Triclinic Sn4S3O5 from first principles

This crystal was derived from SnO2 (Pnnm) by relaxing it anew from a structure of space group Pbcn, then replacing 37.5% of the O by S in an ordered pattern.

Method
Structure relaxed by PBE in a DFT program. Also run on that structure: the hybrid HSE06 and r2SCAN. Relaxed separately: the machine-learned potential MACE-MPA-0+D3(BJ).

Computing times, on virtual CPUs of a shared Intel Xeon (Granite Rapids) server
Method | k-points | One run
PBE | 5×4×5 | 3.7 min on 1 CPU
r2SCAN | 5×4×5 | 5.5 min on 2 CPUs
HSE06 | 3×2×3 | 3.5 min on 2 CPUs
MACE-MPA-0+D3(BJ) | n/a | under 1 s on 1 CPU
One run is the wall time to compute the 12-atom cell from scratch, at fixed geometry with those k-points, plus any analysis of its bands, orbitals and charges, which differs between methods.

The formation energy's elemental references include the S8 molecule.

Structure
The crystal is triclinic (P1). Its primitive cell in POSCAR format:
Sn4S3O5
1.0
5.2535 -0.2812 0.0062
-0.3422 6.5964 -0.2242
0.0066 -0.204 5.7206
O S Sn
5 3 4
Direct
0.7356 0.6004 0.0949
0.2538 0.8296 0.9486
0.7068 0.4046 0.5891
0.2327 0.125 0.404
0.2927 0.3742 0.9253
0.7369 0.91 0.5584
0.222 0.5771 0.456
0.7612 0.1061 0.0378
0.5091 0.6355 0.8145
0.0278 0.8482 0.2241
0.5098 0.3441 0.2617
0.0115 0.2454 0.6856

Properties
Property | Method and value
Band gap (eV) | PBE gives 0.23, HSE06 gives 0.80, r2SCAN gives 0.42
Formation energy (eV/atom) | PBE gives −0.911, MACE-MPA-0+D3(BJ) gives −1.179
Volume per atom (Å³) | PBE gives 16.45, MACE-MPA-0+D3(BJ) gives 15.52
Bulk modulus (GPa) | MACE-MPA-0+D3(BJ) gives 75

Stability
At 0 K, MACE-MPA-0+D3(BJ) finds no imaginary vibration in a supercell of 24 atoms. Its PBE energy of mixing from SnO2 and SnS2 in the Pbcn structure is +164 meV/atom.